Trigonal EuPt5Bi from first principles

The starting structure is that of CePt5Sb (R-3), with Ce replaced by Eu, and Sb replaced by Bi.

VASP relaxed the atoms and the lattice in PBE+U, with PBE PAW potentials (Eu, Pt, Bi), a 520 eV cutoff, Gaussian smearing of 0.1 eV, U = 6 eV on Eu f and 6×6×6 k-points along the computed cell's own vectors. The spins are collinear and spin–orbit coupling is left out, so no moment has an orbital part. An atom's moment is the part within a sphere round it, so the atoms' moments needn't add up to the cell's. In a test, a search of spin orders like the one below ended with antiparallel spins for three in four known antiferromagnets, and with parallel ones for seven in eight ferromagnets.

Computing times, on virtual CPUs of a shared Intel Xeon server
Method | k-points | Work | Runs | Total CPU time
PBE+U (VASP) | 6×6×6 | 1 cell of 14 atoms, relaxed | 6 | 79 h
A total includes any relaxation, mostly from another method's geometry, and further runs for band edges, spin states, other properties or references, whose cells and meshes can differ.

The PBE+U formation energy is against the pure elements, each relaxed by the same method, and has no fitted corrections. In a test on known compounds, such values lay typically 0.05 eV per atom from measured enthalpies, and over 0.18 in one case of ten. It doesn't show whether the crystal is stable against other compounds.

The crystal is trigonal (R-3). Its 14-atom cell in extended XYZ format, in Å:
14
Lattice="-2.7467 4.7573 0 2.7467 4.7573 0 -2.7467 -1.5858 -10.5862" pbc="T T T"
Eu -2.747 1.586 -5.293
Eu 0 0 0
Pt -1.437 7.005 -2.237
Pt -1.455 2.499 -2.237
Pt 0.145 4.767 -2.237
Pt -1.31 0.923 -8.349
Pt -1.292 5.43 -8.349
Pt -2.892 3.161 -8.349
Pt 0 3.172 -4.49
Pt -2.747 4.757 -6.097
Pt -2.747 1.586 -10.559
Pt 0 6.343 -0.027
Bi 0 3.172 -7.174
Bi -2.747 4.757 -3.412

Spin moments in μB, in the same order of atoms:
PBE+U: 6.69 6.67 −0.03 −0.03 −0.03 −0.03 −0.03 −0.03 −0.04 −0.04 −0.08 −0.08 −0.01 −0.01

Net spin moment of the 14-atom cell: PBE+U gives 13.59 μB
Formation energy: PBE+U gives −0.465 eV/atom
Volume: PBE+U gives 19.76 Å³ per atom

In PBE+U the state given has parallel spins, and no gap or one of under 0.1 eV. Its spins started with sizes of 7 μB on Eu. The crystal was first relaxed from a start with parallel spins, and two other patterns of signs were then tried at that geometry. The first state is the one given. The nearest other had antiparallel spins that cancel, and lay within 1 meV per atom of Eu of it, above or below. So small a difference leaves the true order open. The relaxation kept the symmetry of the atoms and their starting spins. Any distortions of under 0.02 Å were then averaged out.